Crystal record: Ca2Pd3AuSi4 (C222)

This crystal was modelled from CaPd2Si2 (I4/mmm) by replacing 25% of the Pd by Au in an ordered pattern.

Method
Structure relaxed by PBEsol in the program VASP. Relaxed separately: the machine-learned potential PET-MAD-S 1.6.

Computing times, on virtual CPUs of a shared server
Method | k-points | One run
PBEsol (VASP) | 9×9×8 | 3.6 min on 2 CPUs
PET-MAD-S 1.6 | n/a | under 1 s on 1 CPU
One run is the wall time to compute the 10-atom cell from scratch, at fixed geometry with those k-points, plus any analysis of its bands, orbitals and charges, which differs between methods.

The density of states is a broadened average over interpolated bands, and can be 20% or more from the value at the Fermi level itself.

Structure
The crystal is orthorhombic (C222). Its primitive cell in extended XYZ format, in Å:
10
Lattice="-2.1081 -2.1081 -4.9129 2.1081 2.1081 -4.9129 4.2075 -4.2075 0" pbc="T T T"
Si 4.153 -4.207 -6.095
Si 2.158 -2.104 -1.182
Si 2.104 -2.158 -8.644
Si 4.207 -4.153 -3.731
Ca 0.009 -0.009 0
Ca 2.094 -2.094 -4.913
Au -0.002 -2.106 -2.456
Pd 4.21 -2.102 -2.456
Pd 2.106 0.002 -2.456
Pd 2.102 -4.21 -2.456

Properties
Property | Method and value
Formation energy (eV/atom) | PBEsol gives −0.770, PET-MAD-S 1.6 gives −0.746
Volume per atom (Å³) | PBEsol gives 17.43, PET-MAD-S 1.6 gives 17.69
Bulk modulus (GPa) | PET-MAD-S 1.6 gives 102
Density of states within 0.4 eV of E_F (states/eV per atom) | PBEsol gives 0.46

It has no band gap in PBEsol, and the states at the Fermi level are mainly Pd d and Si p.

Stability
At 0 K, PET-MAD-S 1.6 finds no imaginary vibration in a supercell of 80 atoms.